Crystal record: SnPb2Si (R3m)

This crystal was modelled from GeSi3 (R3m; itself made from Si by substitution) by replacing Ge by Sn, then replacing 66.7% of the Si by Pb in an ordered pattern.

The geometry is from PBEsol (our DFT code, 420 eV cutoff) under symmetry constraints. Values from the hybrid HSE06 (our DFT code), the machine-learned potential PET-OMat-S and r2SCAN (our DFT code) follow a separate relaxation.

Computing times, on virtual CPUs of a shared AMD EPYC server
Method | k-points | One run
PBEsol (our DFT code) | 10×10×10 | 2.8 min on 1 CPU
r2SCAN (our DFT code) | 10×10×10 | 88 s on 2 CPUs
SCAN+rVV10 (VASP) | 10×10×10 | not given
HISS (our DFT code) | 10×10×10 | 2.2 min on 16 CPUs
HSE06 (our DFT code) | 10×10×10 | 2.6 min on 16 CPUs
HSE06 (VASP) | 6×6×6 | not given
PET-OMat-S | n/a | under 1 s on 1 CPU
One run is the wall time to compute the 8-atom cell from scratch, at fixed geometry with those k-points, plus any analysis of its bands, orbitals and charges, which differs between methods.

HSE06 tends to make a metal's bands too wide and its moments too large, so a GGA is often nearer to measurement. The density of states is a broadened average over interpolated bands, and can be 20% or more from the value at the Fermi level itself.

Property | PBEsol | HSE06 | PET-OMat-S | r2SCAN
Formation energy (eV/atom) | 0.350 | 0.333 | 0.334 | 0.294
Volume per atom (Å³) | 33.75 | 33.94 | 35.49 | 34.24
Bulk modulus (GPa) | n/a | n/a | 36 | 40
Density of states within 0.4 eV of E_F (states/eV per atom) | 0.20 | 0.13 | n/a | 0.16
Shear modulus (GPa) | n/a | n/a | 15 | 20
Debye temperature from elasticity (K) | n/a | n/a | 153 | 175

It has no band gap in PBEsol, and the states at the Fermi level are mainly Pb p and Sn p. It has none in HISS or HSE06 either.

At 0 K, PBEsol finds no imaginary vibration at the zone centre, though PET-OMat-S finds a vibration that is very soft or unstable. In PBEsol it is unstable against its elements.

Trigonal, R3m (No. 160, hexagonal axes), with a = 4.549 Å, c = 45.197 Å
Si 3a (0, 0, 0.9348), 3a (0, 0, 0.1903)
Pb 3a (0, 0, 0.6194), 3a (0, 0, 0.8751), 3a (0, 0, 0.1312), 3a (0, 0, 0.3756)
Sn 3a (0, 0, 0.4395), 3a (0, 0, 0.6840)